Relaxed structures from a DFT study of Br on Si's site in MoSi2 (P6222)

They can include metastable forms and reference structures, such as a clean host or a free molecule. Learned potentials proposed many of the starting structures, and made any amorphous part.

A periodic cell (BrMo54Si107, charge +2, atomic moments summing to 0.8 μB), relaxed in r2SCAN:
162
Lattice="0 0 13.1544 13.7519 0 0 6.876 11.9095 0" pbc="T T T"
Mo 2.303 0.003 0.004
Si 9.156 1.296 0
Si 2.371 2.719 0.007
Mo 9.161 3.972 0.002
Si 11.457 5.282 -0.001
Mo 6.874 7.934 -0.001
Mo 11.46 7.94 0.002
Si 18.322 9.232 0.004
Si 11.465 10.61 0.001
Mo 13.75 11.907 -0.001
Si 3.476 0.641 2.198
Si 8.035 0.647 2.195
Mo 1.165 1.991 2.223
Mo 5.73 1.983 2.19
Mo 10.313 1.979 2.197
Si 3.429 3.329 2.21
Si 7.997 3.32 2.196
Si 12.57 3.329 2.218
Si 5.751 4.616 2.195
Si 10.328 4.619 2.194
Si 14.923 4.626 2.195
Mo 8.016 5.955 2.186
Mo 12.605 5.955 2.188
Mo 17.189 5.957 2.19
Si 5.701 7.281 2.197
Si 10.293 7.288 2.191
Si 14.875 7.29 2.193
Si 8.048 8.581 2.193
Si 12.626 8.586 2.19
Si 17.202 8.582 2.196
Mo 10.31 9.925 2.184
Mo 14.896 9.923 2.19
Mo 19.47 9.917 2.192
Si 7.999 11.246 2.199
Si 17.145 11.247 2.196
Si 12.59 11.256 2.193
Si 12.542 0.599 2.331
Si 1.122 0.645 4.387
Si 5.712 0.644 4.384
Si 10.285 0.641 4.399
Mo 3.44 1.985 4.38
Mo 8.021 1.983 4.385
Mo 12.595 1.986 4.408
Si 5.749 3.317 4.387
Si 10.326 3.323 4.393
Si 14.915 3.325 4.388
Si 3.419 4.621 4.389
Si 7.999 4.615 4.385
Si 12.584 4.624 4.39
Mo 5.728 5.952 4.385
Mo 10.312 5.954 4.38
Mo 14.898 5.954 4.383
Si 8.038 7.285 4.386
Si 12.625 7.29 4.384
Si 17.205 7.286 4.387
Si 5.704 8.575 4.387
Si 10.295 8.584 4.382
Si 14.875 8.585 4.386
Mo 8.016 9.92 4.379
Mo 12.604 9.921 4.381
Mo 17.185 9.919 4.388
Si 19.491 11.228 4.424
Si 10.334 11.256 4.384
Si 14.913 11.256 4.387
Si 4.585 1.3 6.569
Si 9.164 1.299 6.58
Si 13.751 1.29 6.575
Si 2.294 2.672 6.565
Si 6.875 2.667 6.575
Si 11.455 2.671 6.584
Mo 4.584 3.972 6.575
Mo 9.165 3.971 6.578
Mo 13.75 3.973 6.576
Si 6.875 5.268 6.575
Si 11.459 5.271 6.575
Si 16.043 5.272 6.574
Si 4.581 6.635 6.576
Si 9.168 6.634 6.574
Si 13.751 6.636 6.574
Mo 6.874 7.936 6.577
Mo 11.458 7.936 6.575
Mo 16.042 7.937 6.578
Si 9.17 9.233 6.568
Si 13.751 9.238 6.575
Si 18.33 9.233 6.581
Si 6.873 10.594 6.574
Si 11.461 10.605 6.572
Si 16.039 10.605 6.578
Mo 9.168 11.902 6.567
Mo 13.75 11.907 6.577
Mo 18.333 11.902 6.585
Mo 1.155 1.986 8.742
Si 8.009 11.226 8.723
Si 3.462 0.641 8.752
Si 8.037 0.644 8.768
Si 12.626 0.646 8.764
Mo 5.728 1.984 8.766
Mo 10.309 1.985 8.77
Si 3.423 3.323 8.758
Si 8 3.318 8.765
Si 12.588 3.325 8.763
Si 5.749 4.616 8.766
Si 10.331 4.621 8.762
Si 14.917 4.626 8.76
Mo 3.437 5.954 8.77
Mo 8.021 5.952 8.766
Mo 12.603 5.954 8.767
Si 5.711 7.285 8.765
Si 10.296 7.286 8.764
Si 14.876 7.29 8.767
Si 8.045 8.575 8.765
Si 12.626 8.585 8.764
Si 17.205 8.584 8.769
Mo 5.733 9.921 8.771
Mo 10.315 9.919 8.762
Mo 14.897 9.921 8.77
Si 12.588 11.256 8.765
Si 17.168 11.256 8.768
Si 1.209 0.597 10.814
Mo 12.584 1.992 10.93
Si 10.321 3.33 10.942
Si 14.932 3.332 10.932
Si 5.714 0.646 10.955
Si 10.272 0.641 10.954
Mo 3.435 1.978 10.954
Mo 8.019 1.984 10.96
Si 5.755 3.321 10.956
Si 3.421 4.62 10.957
Si 7.998 4.616 10.956
Si 12.577 4.627 10.956
Mo 5.733 5.955 10.964
Mo 10.312 5.958 10.96
Mo 14.896 5.956 10.963
Si 8.048 7.282 10.956
Si 12.627 7.291 10.958
Si 17.208 7.288 10.961
Si 5.7 8.581 10.959
Si 10.298 8.582 10.956
Si 14.875 8.586 10.961
Mo 8.03 9.92 10.961
Mo 12.604 9.922 10.96
Mo 17.191 9.924 10.966
Si 10.355 11.248 10.957
Si 19.501 11.246 10.954
Si 14.912 11.257 10.96
Mo 11.444 0 13.15
Br 13.756 1.313 13.149
Si 11.378 2.713 13.145
Si 9.178 9.234 13.148
Si 16.037 10.61 13.15
Si 4.594 1.296 13.15
Si 6.875 2.667 13.152
Mo 4.589 3.972 13.15
Mo 13.751 3.981 13.152
Si 6.875 5.264 13.152
Si 16.045 5.284 13.151
Si 4.581 6.637 13.152
Si 9.168 6.637 13.152
Si 13.75 6.648 13.152
Mo 16.04 7.94 13.151
Si 13.751 9.241 13.152
Si 6.872 10.487 13.152

A periodic cell (BrMo54Si107, charge +1), relaxed in r2SCAN:
162
Lattice="0 0 13.1544 13.7519 0 0 6.876 11.9095 0" pbc="T T T"
Mo 2.297 0.003 0.006
Mo 6.875 -0.001 -0.001
Si 4.584 1.3 0.004
Si 9.161 1.298 0.004
Si 2.338 2.716 0.023
Si 6.874 2.671 0.003
Si 11.394 2.736 0.002
Mo 4.587 3.971 -0.001
Mo 9.159 3.975 0.001
Si 6.873 5.267 0
Si 11.458 5.291 0.004
Si 16.043 5.287 0.002
Si 4.582 6.635 -0.001
Si 9.168 6.636 0.002
Mo 11.459 7.943 -0.001
Si 13.752 9.237 0.002
Si 18.322 9.227 0.001
Si 6.875 10.47 0.006
Si 11.463 10.613 0.009
Si 8.041 0.65 2.196
Si 3.467 0.655 2.217
Mo 5.734 1.985 2.191
Mo 10.316 1.987 2.196
Si 3.429 3.334 2.217
Si 7.999 3.324 2.197
Si 12.6 3.302 2.204
Si 5.753 4.621 2.196
Si 10.34 4.62 2.199
Si 14.928 4.627 2.203
Mo 3.444 5.965 2.194
Mo 8.021 5.955 2.195
Mo 12.604 5.959 2.202
Si 5.709 7.282 2.195
Si 10.294 7.29 2.194
Si 14.876 7.29 2.193
Si 8.045 8.586 2.194
Si 12.625 8.588 2.194
Si 17.205 8.588 2.197
Mo 5.723 9.91 2.188
Mo 10.311 9.93 2.187
Mo 14.899 9.925 2.195
Si 7.98 11.265 2.188
Si 12.588 11.26 2.196
Si 17.161 11.252 2.19
Si 12.58 0.624 2.318
Mo 1.184 2.017 2.284
Si 1.121 0.643 4.394
Si 10.29 0.647 4.396
Si 5.714 0.652 4.388
Mo 3.459 1.993 4.401
Mo 8.023 1.985 4.386
Mo 12.59 1.988 4.421
Si 5.752 3.319 4.389
Si 10.33 3.323 4.392
Si 14.932 3.33 4.399
Si 3.425 4.63 4.391
Si 8.003 4.621 4.387
Si 12.586 4.619 4.384
Mo 5.732 5.955 4.386
Mo 10.311 5.957 4.386
Mo 14.903 5.962 4.39
Si 8.042 7.288 4.386
Si 12.628 7.291 4.386
Si 17.209 7.29 4.387
Si 5.709 8.581 4.385
Si 10.297 8.59 4.381
Si 14.877 8.589 4.386
Mo 8.02 9.925 4.38
Mo 12.606 9.926 4.385
Mo 17.185 9.922 4.39
Si 19.492 11.235 4.411
Si 10.337 11.258 4.386
Si 14.917 11.258 4.387
Si 4.591 1.299 6.577
Si 9.168 1.3 6.582
Si 13.754 1.291 6.577
Si 2.298 2.676 6.572
Si 6.878 2.669 6.579
Si 11.457 2.673 6.586
Mo 4.589 3.972 6.58
Mo 9.167 3.97 6.579
Mo 13.755 3.977 6.579
Si 6.877 5.268 6.577
Si 11.462 5.272 6.575
Si 16.047 5.274 6.579
Si 4.585 6.636 6.577
Si 9.169 6.637 6.576
Si 13.752 6.639 6.577
Mo 6.878 7.936 6.574
Mo 11.46 7.94 6.575
Mo 16.044 7.94 6.578
Si 9.171 9.235 6.57
Si 13.753 9.24 6.577
Si 18.333 9.234 6.578
Si 6.872 10.595 6.567
Si 11.464 10.607 6.576
Si 16.042 10.607 6.579
Mo 9.171 11.902 6.571
Mo 13.755 11.907 6.578
Mo 18.335 11.899 6.585
Si 8.005 11.219 8.715
Si 3.464 0.644 8.758
Si 8.041 0.648 8.771
Si 12.63 0.646 8.762
Mo 1.155 1.985 8.751
Mo 5.731 1.982 8.774
Mo 10.314 1.984 8.776
Si 3.425 3.325 8.765
Si 8.003 3.316 8.769
Si 12.593 3.327 8.763
Si 5.753 4.618 8.767
Si 10.333 4.624 8.764
Si 14.922 4.627 8.763
Mo 3.444 5.955 8.768
Mo 8.024 5.952 8.77
Mo 12.605 5.956 8.771
Si 5.712 7.283 8.763
Si 10.298 7.287 8.764
Si 14.879 7.293 8.765
Si 8.046 8.575 8.764
Si 12.628 8.588 8.767
Si 17.21 8.583 8.768
Mo 5.735 9.915 8.765
Mo 10.319 9.92 8.767
Mo 14.898 9.925 8.773
Si 12.59 11.257 8.768
Si 17.169 11.254 8.766
Si 1.231 0.584 10.802
Mo 12.582 1.984 10.932
Si 10.325 3.325 10.948
Si 14.936 3.337 10.945
Mo 14.906 5.964 10.948
Si 19.498 11.224 10.939
Si 10.27 0.64 10.955
Si 5.711 0.651 10.961
Mo 3.435 1.982 10.957
Mo 8.018 1.983 10.966
Si 5.753 3.322 10.96
Si 3.42 4.624 10.96
Si 7.997 4.619 10.961
Si 12.578 4.638 10.957
Mo 5.73 5.951 10.958
Mo 10.309 5.957 10.96
Si 8.046 7.279 10.958
Si 12.63 7.293 10.962
Si 17.208 7.286 10.958
Si 5.701 8.574 10.956
Si 10.298 8.582 10.956
Si 14.876 8.586 10.96
Mo 8.021 9.92 10.956
Mo 12.604 9.924 10.962
Mo 17.191 9.922 10.96
Si 10.36 11.244 10.965
Si 14.911 11.255 10.961
Br 13.718 1.248 13.055
Mo 13.746 4.022 13.143
Mo 6.874 7.921 13.148
Mo 18.322 11.899 13.138
Si 13.752 6.63 13.152
Mo 16.043 7.942 13.151
Si 9.178 9.232 13.15
Si 16.035 10.608 13.151

A periodic cell (BrMo54Si107, charge -1), relaxed in r2SCAN:
162
Lattice="0 0 13.1544 13.7519 0 0 6.876 11.9095 0" pbc="T T T"
Si 4.588 1.297 0.008
Si 9.169 1.292 0
Si 2.334 2.683 0.037
Si 6.881 2.669 0.002
Si 11.393 2.744 0.001
Mo 4.589 3.97 0.002
Mo 9.166 3.978 0.005
Mo 13.774 4.044 0.042
Si 6.879 5.267 0.003
Si 11.471 5.297 0.008
Si 16.052 5.282 0.009
Si 4.589 6.636 -0.001
Si 9.175 6.638 0.002
Mo 11.47 7.939 0.003
Si 13.755 9.238 0.001
Si 11.457 10.62 0
Mo 13.762 11.908 0
Si 3.429 0.681 2.195
Si 8.048 0.652 2.194
Mo 5.745 1.992 2.195
Mo 10.327 1.989 2.201
Si 3.431 3.329 2.222
Si 8.001 3.327 2.197
Si 12.604 3.301 2.225
Si 5.755 4.62 2.197
Si 10.347 4.621 2.201
Si 14.942 4.637 2.221
Mo 3.456 5.968 2.199
Mo 8.025 5.957 2.195
Mo 12.607 5.965 2.212
Si 5.72 7.288 2.191
Si 10.3 7.293 2.196
Si 14.884 7.295 2.195
Si 8.056 8.599 2.186
Si 12.632 8.591 2.195
Si 17.218 8.592 2.193
Mo 5.733 9.921 2.185
Mo 10.323 9.925 2.201
Mo 14.908 9.925 2.194
Si 7.999 11.292 2.16
Si 12.582 11.268 2.191
Si 17.174 11.253 2.18
Si 12.595 0.637 2.334
Mo 1.178 2.041 2.338
Si 1.123 0.639 4.402
Si 10.299 0.648 4.395
Si 5.716 0.656 4.386
Mo 3.473 1.998 4.419
Mo 8.029 1.987 4.385
Mo 12.586 1.993 4.444
Si 5.755 3.32 4.39
Si 10.335 3.325 4.395
Si 14.946 3.343 4.417
Si 3.434 4.634 4.398
Si 8.007 4.623 4.386
Si 12.591 4.621 4.39
Mo 5.738 5.959 4.386
Mo 10.315 5.958 4.386
Mo 14.911 5.971 4.397
Si 8.048 7.294 4.38
Si 12.635 7.297 4.388
Si 17.216 7.295 4.388
Si 5.716 8.588 4.378
Si 10.301 8.594 4.379
Si 14.883 8.594 4.386
Mo 8.022 9.927 4.375
Mo 12.614 9.93 4.384
Mo 17.192 9.924 4.387
Si 19.499 11.236 4.414
Si 10.345 11.271 4.374
Si 14.921 11.26 4.382
Si 4.598 1.295 6.581
Si 9.17 1.296 6.578
Si 13.761 1.287 6.583
Si 2.304 2.675 6.58
Si 6.883 2.669 6.577
Si 11.456 2.675 6.589
Mo 4.597 3.974 6.587
Mo 9.17 3.973 6.576
Mo 13.759 3.982 6.584
Si 6.88 5.268 6.577
Si 11.464 5.275 6.575
Si 16.051 5.275 6.586
Si 4.59 6.636 6.577
Si 9.172 6.637 6.573
Si 13.756 6.639 6.581
Mo 6.883 7.935 6.571
Mo 11.465 7.937 6.57
Mo 16.05 7.941 6.578
Si 9.176 9.239 6.566
Si 13.757 9.239 6.575
Si 18.336 9.234 6.573
Si 6.882 10.597 6.572
Si 11.467 10.607 6.57
Si 16.045 10.607 6.575
Mo 9.176 11.898 6.572
Mo 13.761 11.905 6.572
Mo 18.336 11.896 6.582
Mo 1.166 1.982 8.745
Si 8.012 11.226 8.735
Si 3.47 0.641 8.764
Si 8.041 0.647 8.766
Si 12.633 0.63 8.759
Mo 5.743 1.979 8.769
Mo 10.299 1.99 8.764
Si 3.428 3.322 8.769
Si 8.006 3.315 8.767
Si 12.588 3.33 8.757
Si 5.758 4.617 8.77
Si 10.335 4.623 8.765
Si 14.928 4.614 8.772
Mo 8.028 5.946 8.768
Mo 3.449 5.955 8.768
Mo 12.608 5.956 8.773
Si 5.716 7.28 8.762
Si 10.305 7.282 8.766
Si 14.884 7.29 8.767
Si 8.052 8.568 8.755
Si 12.634 8.585 8.767
Si 17.216 8.581 8.765
Mo 5.73 9.912 8.753
Mo 10.333 9.913 8.762
Mo 14.903 9.923 8.766
Si 17.173 11.249 8.759
Si 12.598 11.254 8.765
Si 1.208 0.589 10.841
Si 10.271 0.632 10.933
Mo 3.457 1.994 10.948
Mo 12.579 1.964 10.874
Si 10.332 3.323 10.944
Mo 14.914 5.961 10.942
Si 5.715 8.575 10.948
Mo 8.008 9.877 10.931
Si 19.519 11.212 10.938
Si 5.715 0.646 10.965
Mo 8.022 1.981 10.963
Si 5.752 3.316 10.96
Si 14.93 3.329 10.967
Si 3.421 4.62 10.964
Si 8.004 4.615 10.963
Si 12.599 4.617 10.97
Mo 5.737 5.948 10.962
Mo 10.317 5.951 10.962
Si 8.052 7.275 10.953
Si 12.638 7.285 10.965
Si 17.213 7.285 10.957
Si 10.302 8.576 10.954
Si 14.883 8.584 10.958
Mo 12.617 9.918 10.957
Mo 17.186 9.915 10.955
Si 10.363 11.234 10.954
Si 14.912 11.251 10.958
Br 13.595 1.306 13.07
Mo 6.885 7.925 13.149
Si 9.195 9.236 13.139
Si 18.335 9.233 13.148
Si 6.901 10.496 13.139
Si 16.036 10.601 13.147
Mo 9.249 11.878 13.099
Mo 18.318 11.888 13.105
Si 13.768 6.629 13.152
Mo 16.051 7.941 13.152

A periodic cell (BrMo54Si107, charge -3), relaxed in r2SCAN:
162
Lattice="0 0 13.1544 13.7519 0 0 6.876 11.9095 0" pbc="T T T"
Si 4.573 1.291 0.004
Si 2.331 2.69 0.019
Mo 4.584 3.967 0.002
Si 6.873 5.263 0
Si 16.033 5.276 -0.001
Mo 6.877 7.916 -0.001
Mo 11.464 7.939 -0.001
Br 13.701 1.238 0.101
Si 3.393 0.684 2.172
Si 8.051 0.656 2.183
Mo 5.737 1.994 2.185
Mo 10.332 1.995 2.195
Si 3.407 3.311 2.223
Si 7.998 3.324 2.188
Si 12.62 3.317 2.193
Si 5.742 4.616 2.194
Si 10.354 4.618 2.185
Si 14.909 4.602 2.196
Mo 3.446 5.967 2.193
Mo 8.019 5.952 2.189
Mo 12.597 5.965 2.216
Si 5.709 7.279 2.189
Si 10.292 7.289 2.192
Si 14.876 7.277 2.179
Si 8.052 8.597 2.185
Si 12.634 8.589 2.189
Si 17.211 8.588 2.188
Mo 5.731 9.91 2.185
Mo 10.317 9.919 2.206
Mo 14.905 9.926 2.184
Si 8.021 11.267 2.202
Si 12.573 11.271 2.182
Si 17.175 11.254 2.167
Si 12.607 0.616 2.368
Mo 1.172 1.996 2.445
Si 1.121 0.617 4.434
Si 5.713 0.661 4.379
Si 10.302 0.652 4.386
Mo 3.488 2.005 4.439
Mo 8.025 1.984 4.377
Si 5.744 3.315 4.388
Si 10.332 3.325 4.383
Si 14.946 3.353 4.434
Si 3.432 4.636 4.391
Si 8.001 4.623 4.377
Si 12.581 4.613 4.38
Mo 5.733 5.959 4.382
Mo 10.308 5.959 4.382
Mo 14.908 5.972 4.388
Si 8.042 7.287 4.378
Si 12.631 7.295 4.38
Si 17.209 7.291 4.384
Si 5.712 8.581 4.38
Si 10.296 8.591 4.377
Si 14.881 8.592 4.375
Mo 8.019 9.908 4.39
Mo 12.615 9.929 4.374
Mo 17.186 9.922 4.38
Si 19.492 11.216 4.433
Si 10.349 11.278 4.369
Si 14.918 11.259 4.371
Mo 12.563 1.988 4.455
Si 4.599 1.292 6.58
Si 9.161 1.293 6.564
Si 13.75 1.286 6.582
Si 2.305 2.681 6.58
Si 6.879 2.675 6.569
Si 11.445 2.686 6.581
Mo 4.595 3.988 6.59
Mo 9.158 3.982 6.56
Mo 13.753 3.991 6.58
Si 6.875 5.271 6.573
Si 11.459 5.281 6.562
Si 16.046 5.28 6.584
Si 4.587 6.637 6.576
Si 9.166 6.637 6.567
Si 13.754 6.642 6.571
Mo 6.876 7.935 6.574
Mo 11.461 7.943 6.561
Mo 16.045 7.944 6.576
Si 9.174 9.236 6.568
Si 13.754 9.242 6.566
Si 18.332 9.239 6.576
Si 6.881 10.594 6.587
Si 11.465 10.606 6.564
Si 16.041 10.608 6.57
Mo 9.175 11.888 6.573
Mo 13.758 11.902 6.563
Mo 18.327 11.888 6.586
Si 12.63 0.633 8.749
Mo 1.166 1.986 8.725
Mo 10.274 2.002 8.729
Si 12.558 3.337 8.743
Si 3.466 0.649 8.76
Si 8.037 0.657 8.755
Mo 5.741 1.979 8.757
Si 3.421 3.328 8.763
Si 8 3.318 8.758
Si 5.753 4.623 8.768
Si 10.32 4.636 8.752
Si 14.925 4.61 8.774
Mo 3.447 5.96 8.764
Mo 8.018 5.954 8.761
Mo 12.594 5.97 8.758
Si 5.707 7.287 8.765
Si 10.297 7.29 8.758
Si 14.878 7.296 8.759
Si 8.043 8.576 8.758
Si 12.627 8.592 8.76
Si 17.212 8.589 8.766
Mo 10.326 9.917 8.761
Mo 14.899 9.928 8.761
Mo 19.473 9.919 8.762
Si 8.008 11.243 8.755
Si 12.595 11.257 8.76
Si 17.162 11.256 8.761
Mo 12.553 2.019 10.815
Si 1.15 0.626 10.872
Si 10.298 0.665 10.916
Mo 3.462 1.996 10.932
Si 10.316 3.333 10.927
Si 12.57 4.635 10.932
Mo 14.919 5.974 10.919
Si 10.294 8.583 10.95
Mo 7.999 9.878 10.93
Si 10.354 11.239 10.937
Si 5.714 0.652 10.962
Mo 8.019 1.986 10.957
Si 5.744 3.317 10.955
Si 14.899 3.293 10.954
Si 3.408 4.614 10.96
Si 7.997 4.62 10.955
Mo 5.732 5.95 10.961
Mo 10.3 5.968 10.951
Si 8.04 7.28 10.95
Si 12.635 7.294 10.955
Si 17.207 7.287 10.953
Si 5.714 8.589 10.951
Si 14.885 8.588 10.952
Mo 12.619 9.92 10.951
Mo 17.187 9.927 10.957
Si 14.92 11.261 10.951
Si 19.529 11.266 10.953
Mo 9.264 11.852 13.048
Mo 11.457 0.001 13.109
Si 9.184 1.302 13.144
Si 11.434 2.736 13.118
Mo 9.16 3.973 13.149
Mo 13.725 4.076 13.088
Si 11.461 5.294 13.141
Si 4.58 6.633 13.149
Si 13.752 6.612 13.141
Mo 16.046 7.938 13.149
Si 9.192 9.232 13.134
Si 13.754 9.237 13.147
Si 18.331 9.237 13.146
Si 6.902 10.487 13.144
Si 11.46 10.618 13.144
Si 16.044 10.614 13.141
Mo 13.764 11.908 13.146
Si 6.875 2.665 13.15
Si 9.168 6.634 13.152

A periodic cell (BrMo54Si107, charge -3), relaxed in r2SCAN:
162
Lattice="0 0 13.1544 13.7519 0 0 6.876 11.9095 0" pbc="T T T"
Si 4.586 1.295 0.011
Si 2.345 2.707 0.047
Si 6.878 2.664 0.002
Mo 4.607 3.973 0.013
Si 6.88 5.267 0.003
Si 11.482 5.273 0.01
Si 16.063 5.286 0.03
Si 4.592 6.637 0.005
Si 9.174 6.635 0.004
Si 13.767 6.652 0.012
Mo 11.466 7.934 0.004
Mo 16.049 7.939 0
Si 13.753 9.242 0.005
Si 18.328 9.236 0
Si 11.444 10.608 0.002
Si 16.056 10.601 0.001
Mo 18.236 11.841 0.035
Mo 13.75 11.903 0.002
Mo 13.827 4.05 0.151
Si 7.999 11.302 2.143
Si 8.041 0.648 2.194
Si 12.622 0.636 2.243
Si 3.428 0.672 2.194
Mo 5.743 1.988 2.2
Mo 10.306 1.998 2.21
Si 3.443 3.328 2.232
Si 8.008 3.318 2.197
Si 12.59 3.306 2.247
Si 5.76 4.622 2.202
Si 10.336 4.622 2.199
Si 14.962 4.646 2.248
Mo 3.462 5.975 2.214
Mo 8.027 5.953 2.197
Mo 12.593 5.98 2.219
Si 5.725 7.289 2.197
Si 10.3 7.292 2.2
Si 14.884 7.3 2.207
Si 8.048 8.603 2.189
Si 12.625 8.592 2.201
Si 17.221 8.592 2.196
Mo 5.75 9.9 2.202
Mo 10.322 9.921 2.212
Mo 14.895 9.923 2.202
Si 12.578 11.263 2.193
Si 17.159 11.255 2.204
Mo 1.196 2.033 2.345
Si 1.122 0.631 4.399
Si 10.29 0.646 4.389
Si 5.712 0.653 4.391
Mo 3.477 1.998 4.428
Mo 8.018 1.982 4.391
Mo 12.585 1.982 4.428
Si 5.752 3.318 4.394
Si 10.333 3.324 4.391
Si 14.944 3.336 4.422
Si 3.435 4.633 4.405
Si 8.002 4.621 4.388
Si 12.587 4.623 4.392
Mo 5.738 5.955 4.394
Mo 10.309 5.954 4.392
Mo 14.909 5.971 4.405
Si 8.047 7.293 4.381
Si 12.628 7.297 4.392
Si 17.216 7.297 4.395
Si 5.716 8.586 4.383
Si 10.294 8.591 4.383
Si 14.879 8.595 4.392
Mo 8.025 9.923 4.381
Mo 12.609 9.926 4.392
Mo 17.185 9.921 4.389
Si 10.341 11.267 4.378
Si 14.912 11.257 4.388
Si 19.502 11.254 4.381
Si 4.593 1.288 6.588
Si 9.157 1.288 6.573
Si 13.757 1.284 6.577
Si 2.304 2.672 6.583
Si 6.876 2.667 6.581
Si 11.448 2.67 6.579
Mo 4.592 3.973 6.594
Mo 9.165 3.974 6.573
Mo 13.751 3.978 6.581
Si 6.877 5.263 6.581
Si 11.457 5.268 6.579
Si 16.047 5.27 6.592
Si 4.586 6.631 6.584
Si 9.166 6.631 6.575
Si 13.749 6.635 6.587
Mo 6.879 7.929 6.573
Mo 11.46 7.93 6.576
Mo 16.045 7.936 6.584
Si 9.17 9.234 6.569
Si 13.749 9.233 6.582
Si 18.332 9.229 6.575
Si 6.872 10.591 6.56
Si 11.46 10.603 6.575
Si 16.039 10.6 6.58
Mo 9.175 11.888 6.57
Mo 13.751 11.899 6.579
Mo 18.33 11.887 6.57
Si 12.627 0.593 8.726
Mo 1.18 1.966 8.731
Mo 10.265 1.986 8.738
Si 12.574 3.319 8.741
Mo 5.729 9.897 8.746
Si 8.006 11.211 8.73
Si 3.455 0.641 8.769
Si 8.035 0.641 8.767
Mo 5.733 1.975 8.77
Si 3.42 3.312 8.778
Si 8.002 3.31 8.766
Si 5.754 4.611 8.777
Si 10.33 4.616 8.77
Si 14.921 4.607 8.774
Mo 3.441 5.949 8.774
Mo 8.024 5.943 8.771
Mo 12.606 5.949 8.774
Si 5.712 7.275 8.77
Si 10.3 7.275 8.771
Si 14.879 7.279 8.777
Si 8.047 8.562 8.76
Si 12.628 8.575 8.773
Si 17.213 8.576 8.767
Mo 10.327 9.907 8.765
Mo 14.892 9.915 8.768
Si 12.592 11.247 8.77
Si 17.163 11.25 8.763
Si 1.173 0.565 10.835
Mo 12.564 1.919 10.756
Si 10.279 0.625 10.949
Si 10.339 3.304 10.938
Mo 8.004 9.868 10.93
Mo 17.179 9.899 10.934
Si 5.705 0.643 10.967
Mo 3.437 1.994 10.961
Mo 8.009 1.979 10.958
Si 5.743 3.31 10.966
Si 14.892 3.333 10.959
Si 3.412 4.615 10.976
Si 8.002 4.608 10.963
Si 12.611 4.571 10.984
Mo 5.732 5.943 10.963
Mo 10.319 5.945 10.964
Mo 14.905 5.953 10.96
Si 8.047 7.271 10.959
Si 12.63 7.268 10.971
Si 17.215 7.283 10.961
Si 5.71 8.582 10.954
Si 10.296 8.569 10.961
Si 14.878 8.58 10.962
Mo 12.614 9.912 10.959
Si 10.358 11.232 10.952
Si 14.913 11.248 10.965
Si 19.502 11.229 10.965
Br 13.676 1.557 12.968
Si 9.154 1.288 13.15
Si 11.373 2.71 13.149
Mo 6.881 7.928 13.149
Si 9.182 9.238 13.145
Si 6.88 10.555 13.143
Mo 9.252 11.853 13.09
Mo 9.154 3.973 13.152

A periodic cell (BrMo24Si47, charge +2, net moment 1 μB), relaxed in HSE06:
72
Lattice="0 -7.9397 -6.5772 0 -7.9397 6.5772 -9.1679 0 -6.5772" pbc="T T T"
Si -8.046 -8.6 -10.955
Mo -8.031 -9.926 -8.774
Si -5.715 -8.595 -8.765
Si -8.051 -7.288 -8.767
Mo -5.734 -5.953 -8.77
Si -8.002 -4.624 -8.767
Br -9.147 -14.567 -6.606
Si -6.805 -13.161 -6.575
Si -6.866 -10.6 -6.586
Si -4.587 -9.231 -6.581
Mo -6.877 -7.942 -6.583
Mo -2.3 -7.926 -6.589
Si -9.163 -6.653 -6.579
Si -4.584 -6.639 -6.581
Si -6.881 -5.266 -6.587
Mo -9.167 -3.958 -6.573
Mo -4.584 -3.963 -6.571
Si -6.865 -2.664 -6.582
Si -5.699 -15.236 -4.372
Mo -8.003 -13.887 -4.353
Si -5.737 -12.557 -4.368
Si -7.999 -11.268 -4.385
Si -3.421 -11.252 -4.386
Mo -5.725 -9.923 -4.39
Mo -1.158 -9.922 -4.386
Si -8.035 -8.625 -4.43
Si -3.466 -8.599 -4.384
Si -5.714 -7.292 -4.398
Mo -3.435 -5.956 -4.373
Mo -8.018 -5.949 -4.417
Si -5.748 -4.615 -4.39
Si -1.175 -4.628 -4.362
Si -8 -3.313 -4.391
Si -3.428 -3.312 -4.38
Mo -5.735 -1.98 -4.388
Si -1.201 -7.32 -4.255
Si -7.97 -7.332 -2.347
Si -3.481 -15.236 -2.202
Mo -1.154 -13.9 -2.211
Si -3.425 -12.559 -2.205
Si -5.753 -11.257 -2.193
Si -1.179 -11.261 -2.192
Mo -8.018 -9.92 -2.201
Mo -3.443 -9.928 -2.189
Si -5.694 -8.603 -2.194
Si -1.133 -8.618 -2.16
Si -3.465 -7.291 -2.184
Mo -5.743 -5.96 -2.202
Mo -1.158 -5.948 -2.164
Si -7.991 -4.612 -2.223
Si -3.415 -4.619 -2.183
Si -5.751 -3.321 -2.195
Si -1.179 -3.32 -2.19
Mo -3.44 -1.985 -2.191
Si -2.373 -13.176 -0.005
Mo -0.003 -11.917 -0.003
Si -2.286 -10.603 0.007
Si -4.586 -9.235 0.006
Si -0.008 -9.242 -0.008
Mo -6.877 -7.929 0.014
Mo -2.29 -7.944 0.007
Si -4.572 -6.639 0.003
Si -2.299 -5.267 0.006
Mo -4.578 -3.968 0.003
Si -2.294 -2.669 0.001
Si -0.014 -1.417 -0.001
Mo -1.139 -9.925 2.191
Si -3.448 -8.594 2.194
Si -1.13 -7.287 2.188
Mo -3.436 -5.952 2.193
Si -1.163 -4.624 2.19
Si -1.122 -8.605 4.377
